Relaxed structures: Ge2SeTe

Sheets with different numbers of (001) layers were taken from layered Ge2SeTe, stacked as in the bulk. Indices refer to the conventional cell of the ordered crystal (P21/m). Each sheet stands free in vacuum, and its atoms and in-plane lattice relaxed.

Ge2SeTe (P21/m), relaxed in rev-vdW-DF2 (Quantum ESPRESSO):
{"group": "P2_1/m", "cell": {"a": 4.258, "b": 4.089, "c": 11.806, "beta": 96.13}, "sites": [["Ge", "2e", 0.2359, 0.25, 0.8547], ["Ge", "2e", 0.2772, 0.25, 0.372], ["Se", "2e", 0.1258, 0.25, 0.632], ["Te", "2e", 0.2944, 0.25, 0.1308]]}

Ge2SeTe (P21/m), relaxed in LDA (GPAW):
{"group": "P2_1/m", "cell": {"a": 4.078, "b": 4.01, "c": 11.387, "beta": 90.79}, "sites": [["Ge", "2e", 0.2066, 0.25, 0.3787], ["Ge", "2e", 0.2357, 0.25, 0.8642], ["Se", "2e", 0.2285, 0.25, 0.6258], ["Te", "2e", 0.2585, 0.25, 0.1261]]}

A sheet of Ge2SeTe (P21/m), 1 layer, relaxed in rev-vdW-DF2 (Quantum ESPRESSO):
8
Lattice="4.0795 0 0 0 4.2878 0 0 0 21.7614" pbc="T T F"
Se 3.06 1.066 6.486
Ge 1.02 3.629 6.581
Ge 3.06 1.291 9.043
Te 1.02 3.256 9.341
Te 3.06 1.032 12.421
Ge 1.02 2.997 12.718
Ge 3.06 0.659 15.18
Se 1.02 3.221 15.275

A sheet of Ge2SeTe (P21/m), 1 layer, relaxed in LDA (GPAW):
8
Lattice="4.0068 0 0 0 4.1163 0 0 0 21.7614" pbc="T T F"
Se 3.005 1.029 6.607
Ge 1.002 3.412 6.707
Ge 3.005 1.167 9.135
Te 1.002 3.123 9.43
Te 3.005 0.993 12.332
Ge 1.002 2.949 12.626
Ge 3.005 0.705 15.055
Se 1.002 3.087 15.155

A sheet of Ge2SeTe (P21/m), 2 layers, relaxed in rev-vdW-DF2 (Quantum ESPRESSO) (doubtful: the cells may differ in a second way, such as a distortion that only some of them made, so their differences needn't come from the stated change):
16
Lattice="4.0856 0 0 0 4.2523 0 0 0 33.4706" pbc="T T F"
Se 3.064 0.398 6.449
Ge 1.021 2.93 6.526
Ge 3.064 0.607 9.022
Te 1.021 2.573 9.293
Te 3.064 0.454 12.327
Ge 1.021 2.437 12.586
Ge 3.064 0.139 15.165
Se 1.021 2.622 15.214
Se 3.064 0.159 18.257
Ge 1.021 2.642 18.306
Ge 3.064 0.344 20.885
Te 1.021 2.327 21.144
Te 3.064 0.209 24.178
Ge 1.021 2.175 24.449
Ge 3.064 4.104 26.945
Se 1.021 2.384 27.022

A sheet of Ge2SeTe (P21/m), 2 layers, relaxed in LDA (GPAW):
16
Lattice="4.0116 0 0 0 4.0916 0 0 0 33.4706" pbc="T T F"
Se 3.009 0.351 6.791
Ge 1.003 2.732 6.847
Ge 3.009 0.485 9.345
Te 1.003 2.431 9.577
Te 3.009 0.385 12.457
Ge 1.003 2.472 12.673
Ge 3.009 0.171 15.303
Se 1.003 2.431 15.315
Se 3.009 0.245 18.155
Ge 1.003 2.505 18.167
Ge 3.009 0.204 20.798
Te 1.003 2.291 21.014
Te 3.009 0.245 23.893
Ge 1.003 2.191 24.126
Ge 3.009 4.036 26.623
Se 1.003 2.325 26.68
